Relaxed structures: Sc2AsTe

In Sc2AsTe, every Sc atom was replaced by Ga, Y or Lu. Each began in the structure of Sc2AsTe, and the atoms and the lattice relaxed within its symmetry.

Sc2AsTe (R-3m), relaxed in r2SCAN+SOC (our DFT code):
{"group": "R-3m", "cell": {"a": 3.981, "c": 20.04}, "sites": [["As", "3a", 0, 0, 0], ["Sc", "6c", 0, 0, 0.2621], ["Te", "3b", 0, 0, 0.5]]}

Sc2AsTe (R-3m), relaxed in OFR2 (VASP):
{"group": "R-3m", "cell": {"a": 3.949, "c": 19.878}, "sites": [["As", "3a", 0, 0, 0], ["Sc", "6c", 0, 0, 0.2618], ["Te", "3b", 0, 0, 0.5]]}

Sc2AsTe (R-3m), relaxed in AM05 (SIESTA):
{"group": "R-3m", "cell": {"a": 3.935, "c": 19.867}, "sites": [["As", "3a", 0, 0, 0], ["Sc", "6c", 0, 0, 0.262], ["Te", "3b", 0, 0, 0.5]]}

Ga2AsTe (R-3m), relaxed in PBEsol (our DFT code):
{"group": "R-3m", "cell": {"a": 3.906, "c": 19.326}, "sites": [["As", "3a", 0, 0, 0], ["Ga", "6c", 0, 0, 0.2606], ["Te", "3b", 0, 0, 0.5]]}

Ga2AsTe (R-3m), relaxed in OFR2 (VASP):
{"group": "R-3m", "cell": {"a": 3.903, "c": 19.28}, "sites": [["As", "3a", 0, 0, 0], ["Ga", "6c", 0, 0, 0.2605], ["Te", "3b", 0, 0, 0.5]]}

Y2AsTe (R-3m), relaxed in OFR2 (VASP):
{"group": "R-3m", "cell": {"a": 4.156, "c": 20.978}, "sites": [["As", "3a", 0, 0, 0], ["Te", "3b", 0, 0, 0.5], ["Y", "6c", 0, 0, 0.2605]]}

Lu2AsTe (R-3m), relaxed in PBEsol (our DFT code):
{"group": "R-3m", "cell": {"a": 4.052, "c": 20.449}, "sites": [["As", "3a", 0, 0, 0], ["Lu", "6c", 0, 0, 0.2612], ["Te", "3b", 0, 0, 0.5]]}

Lu2AsTe (R-3m), relaxed in r2SCAN+SOC (our DFT code):
{"group": "R-3m", "cell": {"a": 4.096, "c": 20.653}, "sites": [["As", "3a", 0, 0, 0], ["Lu", "6c", 0, 0, 0.2617], ["Te", "3b", 0, 0, 0.5]]}

Lu2AsTe (R-3m), relaxed in OFR2 (VASP):
{"group": "R-3m", "cell": {"a": 4.063, "c": 20.496}, "sites": [["As", "3a", 0, 0, 0], ["Lu", "6c", 0, 0, 0.2612], ["Te", "3b", 0, 0, 0.5]]}

Lu2AsTe (R-3m), relaxed in HSE06 (our DFT code):
{"group": "R-3m", "cell": {"a": 4.109, "c": 20.739}, "sites": [["As", "3a", 0, 0, 0], ["Lu", "6c", 0, 0, 0.2615], ["Te", "3b", 0, 0, 0.5]]}

Lu2AsTe (R-3m), relaxed in AM05 (SIESTA):
{"group": "R-3m", "cell": {"a": 4.058, "c": 20.454}, "sites": [["As", "3a", 0, 0, 0], ["Lu", "6c", 0, 0, 0.2614], ["Te", "3b", 0, 0, 0.5]]}

Y2AsTe (R-3m), held on the lattice of Sc2AsTe, relaxed in r2SCAN (our DFT code):
{"group": "R-3m", "cell": {"a": 3.982, "c": 20.04}, "sites": [["As", "3a", 0, 0, 0], ["Te", "3b", 0, 0, 0.5], ["Y", "6c", 0, 0, 0.2593]]}

Y2AsTe (R-3m), held on the lattice of Sc2AsTe, relaxed in PBEsol (our DFT code):
{"group": "R-3m", "cell": {"a": 3.93, "c": 19.807}, "sites": [["As", "3a", 0, 0, 0], ["Te", "3b", 0, 0, 0.5], ["Y", "6c", 0, 0, 0.2589]]}

Y2AsTe (R-3m), held on the lattice of Sc2AsTe, relaxed in OFR2 (VASP):
{"group": "R-3m", "cell": {"a": 3.949, "c": 19.879}, "sites": [["As", "3a", 0, 0, 0], ["Te", "3b", 0, 0, 0.5], ["Y", "6c", 0, 0, 0.259]]}
